Computed properties of MnZnSeTe (P3m1)

The starting structure is that of MnTe (P6_3/mmc), with half of the Te replaced by Se and half of the Mn replaced by Zn in one ordered arrangement.

Structure relaxed by PBE in the program GPAW. Also run on that structure: LDA (VASP). Relaxed separately: the machine-learned potential PET-OMat-S and revTPSS (VASP).

Computing times, on virtual CPUs of a shared server
Method | k-points | One run
PBE (GPAW) | 11×11×6 | 2 min on 6 CPUs
LDA (VASP) | 11×11×6 | not given
revTPSS (VASP) | 11×11×6 | not given
PET-OMat-S | n/a | under 1 s on 1 CPU
One run is the wall time to compute the 4-atom cell from scratch, at fixed geometry with those k-points, plus any analysis of its bands, orbitals and charges, which differs between methods.

A machine-learned potential finds that this structure, once disturbed, distorts and gains at least 44 meV per atom. The density of states is a broadened average over interpolated bands, and can be 20% or more from the value at the Fermi level itself. The formation energy's elemental references include antiferromagnetic fcc Mn. The Fermi velocity is from interpolated bands, which at times puts it 10 to 20% too low. Bulk MnZnSeTe was computed with parallel spins. At its relaxed geometry under PBE, the lower of two antiparallel starts ends about 45 meV per magnetic atom lower, so the moment, gap and stability given are not the ground state's.

Property | PBE | PET-OMat-S | revTPSS | LDA
Formation energy (eV/atom) | −0.202 | −0.247 | n/a | n/a
Spin moment per atom (μB) | 1.19 | n/a | 1.21 | 1.15
Volume per atom (Å³) | 21.89 | 22.13 | 20.96 | n/a
Density of states at E_F (states/eV per atom) | 0.37 | n/a | 0.28 | 0.52
Mean Fermi velocity (10⁵ m/s) | 3.6 | n/a | 3.8 | 3.5

It has no band gap in PBE.

At 0 K, PET-OMat-S finds almost no stiffness against one strain.

data_MnZnSeTe
_symmetry_space_group_name_H-M 'P3m1'
_symmetry_Int_Tables_number 156
_cell_length_a 3.959
_cell_length_b 3.959
_cell_length_c 6.451
_cell_angle_alpha 90
_cell_angle_beta 90
_cell_angle_gamma 120
loop_
_atom_site_label
_atom_site_fract_x
_atom_site_fract_y
_atom_site_fract_z
Mn1 0 0 0.5192
Zn1 0 0 0.9867
Se1 0.6667 0.3333 0.7458
Te1 0.3333 0.6667 0.2483